Relaxed structures: NaAg4Sb2

In NaAg4Sb2, every Sb atom was replaced by P, As, Sn or Bi. Each began in the structure of NaAg4Sb2, and the atoms and the lattice relaxed within its symmetry.

NaAg4Bi2 (R-3m), held on the lattice of NaAg4Sb2, relaxed in PBEsol (VASP):
{"group": "R-3m", "cell": {"a": 4.637, "c": 24.683}, "sites": [["Ag", "6c", 0, 0, 0.1425], ["Ag", "6c", 0, 0, 0.4424], ["Bi", "6c", 0, 0, 0.2615], ["Na", "3a", 0, 0, 0]]}
